Computed properties of NbPbAs (P4/nmm)

NbPbAs was derived from NbGeAs (P4/nmm) by replacing Ge by Pb.

How was it computed?
The geometry is from r2SCAN (VASP, 500 eV cutoff) under symmetry constraints. Values from the hybrid HSE06 (VASP), PBEsol (VASP) and the machine-learned potential SevenNet-l3i5 follow a separate relaxation.

Computing times, on virtual CPUs of a shared Intel Xeon server
Method | k-points | One run
r2SCAN (VASP) | 11×11×5 | not given
r2SCAN (GPAW) | 11×11×5 | 2.1 min on 6 CPUs
PBEsol (VASP) | 11×11×5 | not given
LAK (VASP) | 11×11×5 | not given
HSE06 (VASP) | 10×10×4 | not given
SevenNet-l3i5 | n/a | under 1 s on 1 CPU
PBEsol+DMFT (w2dynamics) | 10×10×6 | not given
One run is the wall time to compute the 6-atom cell from scratch, at fixed geometry with those k-points, plus any analysis of its bands, orbitals and charges, which differs between methods. HSE06 (VASP) takes its exact exchange from every second k-point along each axis. DMFT's k-points and times are for primitive cells, which can have fewer atoms, and one run covers its bands and all the iterations of its loop.

HSE06 tends to make a metal's bands too wide and its moments too large, so a GGA is often nearer to measurement. The density of states is a broadened average over interpolated bands, and can be 20% or more from the value at the Fermi level itself.

What does the calculation predict?
Method | Formation energy (eV/atom) | Volume per atom (Å³) | Density of states at E_F (states/eV per atom) | Highest phonon at Γ (cm⁻¹)
r2SCAN | 0.163 | 21.38 | 0.47 | n/a
HSE06 | 0.163 | 20.85 | 0.33 | n/a
PBEsol | 0.202 | 20.83 | 0.50 | 247
SevenNet-l3i5 | 0.159 | 20.83 | n/a | 228

It has no band gap in r2SCAN, and the states at the Fermi level are mainly Nb d. It has none in HSE06 either. Dynamical mean-field theory (PBEsol+DMFT in w2dynamics; U = 3 eV and J = 0.48 eV on Nb d; a static U of 2 eV on As p) describes the paramagnet at 600 K. Such results depend on U and J, and some true Mott insulators stay metals. The paramagnet is a Fermi liquid. It has a mass enhancement of 1.1 and no large unscreened d moment.

What is known of its stability?
At 0 K, PBEsol finds a vibration that is very soft or unstable. In r2SCAN it is unstable against its elements.

Where are the atoms?
The crystal is tetragonal (P4/nmm). Its primitive cell in JSON:
{"lattice_angstrom": [[3.9535, 0.0, 0.0], [0.0, 3.9535, 0.0], [0.0, 0.0, 8.2065]], "species": ["Pb", "Pb", "As", "As", "Nb", "Nb"], "fractional": [[0.0, 0.0, 0.0], [0.5, 0.5, 0.0], [0.5, 0.0, 0.6121], [0.0, 0.5, 0.3879], [0.5, 0.0, 0.2852], [0.0, 0.5, 0.7148]]}